Relaxed structures: CsKTl2O2

One point defect at a time was put into CsKTl2O2: K vacancy; Cs interstitial. The perfect cell has 36 atoms. Its lattice was held, and the atoms relaxed.

A neutral K vacancy in CsKTl2O2 (P-1), 36-atom cell, relaxed in r2SCAN:
35
Lattice="7.0208 -5.6041 0.0814 -5.0456 -5.5136 -6.2192 8.8308 5.5021 -6.0849" pbc="T T T"
Tl 8.473 -3.705 -11.431
O 6.942 -1.856 -11.186
Cs 4.905 -3.702 -10.173
K 5.269 -0.166 -9.997
K 0.648 -3.616 -8.307
Cs 7.879 1.596 -8.154
Cs 7.918 -5.304 -8.142
O -1.165 -5.459 -7.554
O 5.797 -7.459 -7.407
O 5.583 -3.782 -7.314
O 12.872 -1.911 -7.286
O 5.512 0.036 -7.318
Tl 4.268 -9.335 -7.022
Tl 4.093 -1.917 -7.022
Tl 4.218 -5.648 -6.949
Tl 11.254 -0.132 -6.943
Tl 11.253 -3.633 -6.815
Tl -0.358 -5.549 -5.353
Tl -0.437 -1.875 -5.279
Tl 6.506 -3.662 -5.227
Tl 6.481 -0.096 -5.239
Tl 6.644 3.748 -5.163
O -1.95 -3.788 -4.921
O 5.042 -5.589 -4.763
O 4.906 -1.921 -4.829
O 12.034 -0.083 -4.752
O 5.084 1.933 -4.721
Cs 2.862 0.026 -4.114
Cs 2.927 -7.531 -4
K 3.179 -3.777 -3.979
K 10.253 -1.873 -3.849
K 5.766 -5.632 -2.127
Cs 5.986 -1.871 -2.05
O 3.898 -3.813 -1.356
Tl 2.347 -1.863 -1.012

A neutral K vacancy in CsKTl2O2 (P-1), 36-atom cell, relaxed in PBEsol:
35
Lattice="6.8855 -5.5675 0.0672 -4.9384 -5.4801 -6.1607 8.6713 5.4648 -6.0469" pbc="T T T"
Tl 8.35 -3.687 -11.346
O 6.823 -1.85 -11.082
Cs 4.835 -3.68 -10.098
K 5.136 -0.165 -9.946
K 0.673 -3.595 -8.226
Cs 7.779 -5.285 -8.089
Cs 7.724 1.587 -8.093
O -1.121 -5.432 -7.506
O 5.688 -7.414 -7.375
O 5.499 -3.758 -7.287
O 12.64 -1.897 -7.267
O 5.411 0.026 -7.292
Tl 4.174 -9.279 -6.977
Tl 4.016 -1.908 -6.976
Tl 4.128 -5.612 -6.898
Tl 11.02 -0.13 -6.909
Tl 11.016 -3.61 -6.784
Tl -0.321 -5.514 -5.295
Tl 6.43 -3.637 -5.194
Tl -0.402 -1.869 -5.232
Tl 6.394 -0.098 -5.207
Tl 6.539 3.722 -5.125
O -1.913 -3.758 -4.852
O 4.822 -1.909 -4.777
O 4.974 -5.565 -4.711
O 11.803 -0.086 -4.706
O 5.006 1.912 -4.671
Cs 2.831 0.024 -4.086
Cs 2.888 -7.475 -3.97
K 3.11 -3.759 -3.969
K 10.031 -1.87 -3.852
K 5.684 -5.585 -2.101
Cs 5.87 -1.858 -2.044
O 3.819 -3.766 -1.371
Tl 2.289 -1.849 -1.012

A neutral Cs interstitial in CsKTl2O2 (P-1), 36-atom cell, relaxed in r2SCAN:
37
Lattice="7.0208 -5.6041 0.0814 -5.0456 -5.5136 -6.2192 8.8308 5.5021 -6.0849" pbc="T T T"
Tl 8.477 -3.912 -11.241
O 6.969 -1.968 -10.931
Cs 4.828 -3.838 -10.171
K 5.157 -0.124 -10.111
K 7.517 -1.989 -8.435
Cs 1.169 -3.851 -8.083
Cs 8.038 1.743 -8.057
Cs 8.105 -5.626 -8.019
O -0.995 -5.617 -7.356
O 12.92 -1.968 -7.354
O 5.888 -0.181 -7.414
O 5.958 -3.789 -7.327
Tl 11.437 -0.041 -7.195
Tl 4.407 1.674 -7.177
O 6.06 -7.538 -7.06
Tl 4.345 -2.018 -6.951
Tl 4.469 -5.651 -6.854
Tl -2.562 -3.856 -6.916
K 9.421 -1.794 -5.718
Tl 6.547 -0.058 -5.155
Tl 6.478 3.674 -5.191
Tl -0.227 -5.658 -5.132
Tl 6.733 -3.775 -5.104
Tl -0.235 -1.958 -5.004
O 4.955 1.752 -4.898
O 5.154 -1.97 -4.757
O 11.69 -0.359 -4.845
O -1.796 -3.881 -4.741
O 5.251 -5.531 -4.647
Cs 3.097 -7.527 -4.064
Cs 2.996 -0.135 -3.96
K 3.398 -3.756 -3.895
K 10.663 -2.184 -3.21
K 5.969 -5.703 -2.021
Cs 6.216 -2.014 -1.924
O 4.181 -3.857 -1.191
Tl 2.497 -1.919 -0.838

A neutral Cs interstitial in CsKTl2O2 (P-1), 36-atom cell, relaxed in PBEsol:
37
Lattice="6.8855 -5.5675 0.0672 -4.9384 -5.4801 -6.1607 8.6713 5.4648 -6.0469" pbc="T T T"
Tl 8.349 -3.909 -11.156
O 6.858 -1.968 -10.837
Cs 4.752 -3.816 -10.086
K 5.035 -0.136 -10.051
K 7.419 -1.98 -8.382
Cs 7.964 -5.604 -7.962
Cs 1.161 -3.825 -8.02
Cs 7.891 1.725 -8.003
O 5.796 -0.183 -7.379
O -0.954 -5.578 -7.322
O 5.873 -3.775 -7.293
O 12.696 -1.959 -7.333
Tl 11.223 -0.031 -7.174
Tl 4.32 1.662 -7.134
O 5.956 -7.499 -7.028
Tl -2.525 -3.832 -6.856
Tl 4.263 -2.009 -6.905
Tl 4.378 -5.619 -6.803
K 9.244 -1.773 -5.707
Tl -0.192 -5.62 -5.091
Tl 6.632 -3.757 -5.057
Tl 6.435 -0.044 -5.108
Tl 6.374 3.651 -5.145
Tl -0.198 -1.958 -4.951
O 11.459 -0.341 -4.815
O 4.846 1.749 -4.842
O -1.766 -3.854 -4.674
O 5.055 -1.96 -4.699
O 5.168 -5.521 -4.59
Cs 3.052 -7.479 -4.034
K 3.307 -3.743 -3.895
Cs 2.945 -0.135 -3.926
K 10.418 -2.164 -3.203
K 5.901 -5.661 -1.995
Cs 6.097 -1.981 -1.921
O 4.119 -3.812 -1.216
Tl 2.44 -1.918 -0.846
